Computed properties of C2Cl6Br5SeTa (Cmc21)

This crystal was derived from C2H6Cl5SeTa (Cmc21) by replacing Cl by Br, then replacing H by Cl.

Structure relaxed by r2SCAN+D3(BJ) in our DFT code. Also run on that structure: the hybrid HSE06+D3(BJ) (VASP). Relaxed separately: rVV10 (our DFT code).

Computing times, on virtual CPUs of a shared AMD EPYC server
Method | k-points | One run
r2SCAN+D3(BJ) (our DFT code) | 3×3×2 | 95 s on 2 CPUs
r2SCAN+D3(BJ) (VASP) | 3×3×2 | not given
rVV10 (our DFT code) | 3×3×2 | 59 s on 2 CPUs
MS1 (VASP) | 3×3×2 | not given
r2SCAN+rVV10 (VASP) | 3×3×2 | not given
DSH (VASP) | 2×2×1 | not given
HSE06+D3(BJ) (VASP) | 2×2×1 | not given
One run is the wall time to compute the 30-atom cell from scratch, at fixed geometry with those k-points, plus any analysis of its bands, orbitals and charges, which differs between methods. One run of DSH (VASP) leaves out the run for its permittivity.

An atom moved by 1.6 Å as the cell relaxed, so its bonds may not be those that it was built with. The cell's proportions changed by 84% as it relaxed. The formation energy's elemental references include the Br2 molecule and diamond-cubic C. A review of the runs doubts the band gap from DSH (VASP), as the k-mesh, or the interpolation on it, may be too coarse.

data_C2Cl6Br5SeTa
_symmetry_space_group_name_H-M 'Cmc21'
_symmetry_Int_Tables_number 36
_cell_length_a 10.665
_cell_length_b 18.326
_cell_length_c 9.148
_cell_angle_alpha 90
_cell_angle_beta 90
_cell_angle_gamma 90
loop_
_atom_site_label
_atom_site_fract_x
_atom_site_fract_y
_atom_site_fract_z
Cl1 0.167 0.3882 0.0949
Cl2 0.2287 0.1026 0.3029
Cl3 0.1565 0.4758 0.4387
C1 0.351 0.0716 0.4213
Br1 0 0.0463 0.9166
Br2 0.2734 0.2966 0.4006
Br3 0 0.2139 0.158
Br4 0 0.1967 0.6338
Se1 0 0.6072 0.3118
Ta1 0 0.1753 0.8989

Method | Band gap (eV) | Formation energy (eV/atom) | Volume per atom (Å³) | Harmonic-mean hole mass (m_e)
r2SCAN+D3(BJ) | 2.11 | −0.575 | 29.80 | n/a
HSE06+D3(BJ) | 2.85 | n/a | n/a | n/a
rVV10 | 1.80 | −0.552 | 28.63 | 2.72

In r2SCAN+D3(BJ) the gap is direct; the valence edge is mainly Se p and Cl p; the conduction edge is mainly Ta d. The hybrid DSH in the program VASP disagrees on the band gap, giving 4.84 eV.

At 0 K, rVV10 finds almost no stiffness against one strain.